Relaxed structures: RhCo3Ni2

Films of RhCo3Ni2 with (11-20) faces were cut to different thicknesses. Each has the bulk's composition, and bare surfaces. The in-plane lattice was held at the bulk's, and all atoms relaxed.

RhCo3Ni2 (P3m1), spin-polarized, relaxed in PBEsol:
{"group": "P3m1", "cell": {"a": 2.526, "c": 12.054}, "sites": [["Co", "1a", 0, 0, 0.2545], ["Co", "1c", "2/3", "1/3", 0.0925], ["Co", "1c", "2/3", "1/3", 0.4158], ["Ni", "1a", 0, 0, 0.5773], ["Ni", "1c", "2/3", "1/3", 0.7415], ["Rh", "1a", 0, 0, 0.9185]]}

RhCo3Ni2 (P3m1), spin-polarized, relaxed in r2SCAN:
{"group": "P3m1", "cell": {"a": 2.542, "c": 12.164}, "sites": [["Co", "1a", 0, 0, 0.2557], ["Co", "1c", "2/3", "1/3", 0.0909], ["Co", "1c", "2/3", "1/3", 0.4157], ["Ni", "1a", 0, 0, 0.5779], ["Ni", "1c", "2/3", "1/3", 0.7417], ["Rh", "1a", 0, 0, 0.9182]]}

The (11-20) surface of RhCo3Ni2 (P3m1), 3.8 Å film, spin-polarized, relaxed in PBEsol:
18
Lattice="12.0535 0 0 0 4.3757 0 0 0 15.5264" pbc="T T F"
Rh 0.997 2.213 6.477
Ni 5.079 2.248 6.635
Co 8.99 2.299 6.62
Ni 3.09 3.579 6.631
Co 7.035 3.595 6.64
Co 10.971 3.55 6.618
Rh 0.966 0.049 7.763
Ni 5.07 0.09 7.763
Co 9.018 0.071 7.763
Ni 3.077 1.388 7.763
Co 7.077 1.406 7.763
Co 10.95 1.407 7.763
Ni 5.079 2.248 8.891
Co 8.99 2.299 8.907
Ni 3.09 3.579 8.895
Co 7.035 3.595 8.886
Co 10.971 3.55 8.908
Rh 0.997 2.213 9.05

The (11-20) surface of RhCo3Ni2 (P3m1), 3.8 Å film, spin-polarized, relaxed in r2SCAN:
18
Lattice="12.1641 0 0 0 4.4018 0 0 0 15.5264" pbc="T T F"
Rh 1.003 2.229 6.421
Ni 5.095 2.233 6.636
Co 9.106 2.277 6.624
Ni 3.112 3.622 6.634
Co 7.1 3.588 6.616
Co 11.076 3.621 6.594
Rh 0.992 0.042 7.763
Co 9.061 0.01 7.763
Ni 5.119 0.08 7.763
Ni 3.076 1.424 7.763
Co 7.134 1.429 7.763
Co 11.113 1.492 7.763
Ni 5.095 2.233 8.89
Co 9.106 2.277 8.903
Ni 3.112 3.622 8.892
Co 7.1 3.588 8.91
Co 11.076 3.621 8.932
Rh 1.003 2.229 9.105

The (11-20) surface of RhCo3Ni2 (P3m1), 5.1 Å film, spin-polarized, relaxed in PBEsol:
24
Lattice="12.0535 0 0 0 4.3757 0 0 0 16.7896" pbc="T T F"
Rh 0.976 2.2 6.378
Ni 5.065 2.258 6.678
Co 9.005 2.294 6.71
Ni 3.076 3.589 6.659
Co 7.038 3.575 6.723
Co 10.989 3.558 6.671
Rh 1 0.019 7.739
Ni 5.053 0.067 7.748
Co 9.02 0.071 7.729
Ni 3.064 1.42 7.727
Co 7.04 1.416 7.729
Co 10.993 1.412 7.721
Ni 5.053 2.255 9.042
Rh 1 2.207 9.051
Co 9.02 2.259 9.06
Ni 3.064 3.608 9.063
Co 7.04 3.604 9.06
Co 10.993 3.6 9.069
Ni 5.065 0.07 10.111
Co 9.005 0.106 10.08
Ni 3.076 1.401 10.13
Co 7.038 1.387 10.067
Co 10.989 1.37 10.119
Rh 0.976 0.012 10.412

The (11-20) surface of RhCo3Ni2 (P3m1), 5.1 Å film, spin-polarized, relaxed in r2SCAN:
24
Lattice="12.1641 0 0 0 4.4018 0 0 0 16.7896" pbc="T T F"
Rh 0.974 2.225 6.358
Co 11.096 3.605 6.648
Ni 5.102 2.255 6.683
Co 9.09 2.267 6.686
Ni 3.109 3.618 6.656
Co 7.096 3.61 6.705
Rh 1.009 0.027 7.731
Co 9.1 0.016 7.727
Ni 5.094 0.059 7.746
Ni 3.091 1.44 7.743
Co 7.115 1.437 7.715
Co 11.107 1.451 7.716
Ni 5.094 2.26 9.044
Ni 3.091 3.641 9.046
Rh 1.009 2.228 9.059
Co 9.1 2.217 9.062
Co 7.115 3.638 9.075
Co 11.107 3.652 9.073
Ni 5.102 0.054 10.106
Co 9.09 0.066 10.104
Ni 3.109 1.417 10.134
Co 7.096 1.409 10.085
Co 11.096 1.404 10.141
Rh 0.974 0.024 10.431

The (11-20) surface of RhCo3Ni2 (P3m1), 6.3 Å film, spin-polarized, relaxed in PBEsol:
30
Lattice="12.0535 0 0 0 4.3757 0 0 0 18.0528" pbc="T T F"
Rh 0.985 2.211 6.416
Co 10.95 3.576 6.646
Ni 5.089 2.239 6.693
Co 8.979 2.255 6.673
Ni 3.106 3.591 6.67
Co 7.04 3.609 6.693
Rh 0.982 0.03 7.667
Co 10.954 1.423 7.749
Co 9.006 0.029 7.777
Ni 5.074 0.058 7.776
Ni 3.083 1.419 7.752
Co 7.06 1.423 7.778
Rh 0.991 2.198 9.026
Ni 5.073 2.201 9.026
Co 9.011 2.208 9.026
Co 7.038 3.641 9.026
Co 10.986 3.635 9.026
Ni 3.088 3.653 9.026
Co 9.006 0.029 10.276
Ni 5.074 0.058 10.277
Ni 3.083 1.419 10.301
Co 7.06 1.423 10.275
Co 10.954 1.423 10.304
Rh 0.982 0.03 10.386
Ni 5.089 2.239 11.359
Co 8.979 2.255 11.38
Ni 3.106 3.591 11.383
Co 7.04 3.609 11.36
Co 10.95 3.576 11.407
Rh 0.985 2.211 11.637

The (11-20) surface of RhCo3Ni2 (P3m1), 6.3 Å film, spin-polarized, relaxed in r2SCAN:
30
Lattice="12.1641 0 0 0 4.4018 0 0 0 18.0528" pbc="T T F"
Rh 0.996 2.231 6.363
Co 11.063 3.619 6.622
Ni 5.119 2.244 6.694
Co 9.067 2.236 6.669
Ni 3.137 3.595 6.662
Co 7.083 3.645 6.689
Rh 0.996 0.037 7.639
Ni 3.105 1.42 7.742
Co 11.093 1.466 7.736
Ni 5.107 0.065 7.779
Co 7.114 1.44 7.777
Co 9.087 4.393 7.756
Rh 1.016 2.215 9.026
Ni 5.086 2.216 9.026
Co 9.111 2.209 9.026
Co 7.098 3.64 9.026
Ni 3.1 3.693 9.026
Co 11.116 3.672 9.026
Ni 5.107 0.065 10.274
Ni 3.105 1.42 10.311
Co 7.114 1.44 10.276
Co 11.093 1.466 10.316
Co 9.087 4.393 10.297
Rh 0.996 0.037 10.413
Ni 5.119 2.244 11.359
Co 9.067 2.236 11.383
Ni 3.137 3.595 11.39
Co 7.083 3.645 11.364
Co 11.063 3.619 11.431
Rh 0.996 2.231 11.69

The (11-20) surface of RhCo3Ni2 (P3m1), 7.6 Å film, spin-polarized, relaxed in PBEsol:
36
Lattice="12.0535 0 0 0 4.3757 0 0 0 19.316" pbc="T T F"
Rh 0.986 2.204 6.375
Ni 5.086 2.241 6.712
Co 8.975 2.253 6.694
Ni 3.104 3.574 6.697
Co 7.039 3.612 6.726
Co 10.948 3.575 6.661
Rh 0.974 0.033 7.673
Co 10.949 1.431 7.73
Co 9.005 0.021 7.785
Ni 5.079 0.058 7.808
Ni 3.089 1.403 7.759
Co 7.057 1.43 7.786
Rh 0.986 2.204 8.953
Ni 5.077 2.206 9.047
Co 9.014 2.204 9.052
Ni 3.089 3.648 9.059
Co 7.051 3.636 9.065
Co 10.973 3.65 9.055
Ni 5.077 0.018 10.269
Co 9.014 0.016 10.264
Co 7.051 1.448 10.251
Ni 3.089 1.46 10.257
Co 10.973 1.462 10.261
Rh 0.986 0.017 10.363
Ni 5.079 2.246 11.508
Co 9.005 2.209 11.531
Co 7.057 3.618 11.53
Rh 0.974 2.221 11.643
Ni 3.089 3.591 11.557
Co 10.949 3.619 11.586
Ni 5.086 0.053 12.604
Co 8.975 0.065 12.622
Ni 3.104 1.386 12.619
Co 7.039 1.424 12.59
Co 10.948 1.387 12.655
Rh 0.986 0.017 12.941

The (11-20) surface of RhCo3Ni2 (P3m1), 7.6 Å film, spin-polarized, relaxed in r2SCAN:
36
Lattice="12.1641 0 0 0 4.4018 0 0 0 19.316" pbc="T T F"
Rh 0.99 2.216 6.328
Co 11.076 3.614 6.634
Ni 5.113 2.244 6.716
Co 9.062 2.252 6.688
Ni 3.129 3.594 6.686
Co 7.081 3.643 6.722
Rh 0.991 0.035 7.654
Ni 3.106 1.407 7.745
Co 11.072 1.452 7.72
Ni 5.111 0.071 7.809
Co 7.12 1.447 7.771
Co 9.091 4.4 7.757
Rh 1.002 2.213 8.949
Ni 5.107 2.218 9.043
Ni 3.114 3.677 9.047
Co 11.094 3.669 9.05
Co 9.1 2.21 9.056
Co 7.118 3.656 9.074
Co 7.118 1.455 10.242
Ni 5.107 0.017 10.273
Co 9.1 0.009 10.26
Ni 3.114 1.476 10.269
Co 11.094 1.468 10.266
Rh 1.002 0.012 10.367
Ni 5.111 2.272 11.507
Co 7.12 3.648 11.545
Co 9.091 2.199 11.559
Ni 3.106 3.608 11.571
Co 11.072 3.653 11.596
Rh 0.991 2.236 11.662
Ni 5.113 0.043 12.6
Co 9.062 0.051 12.628
Ni 3.129 1.393 12.63
Co 7.081 1.442 12.594
Co 11.076 1.413 12.682
Rh 0.99 0.015 12.988
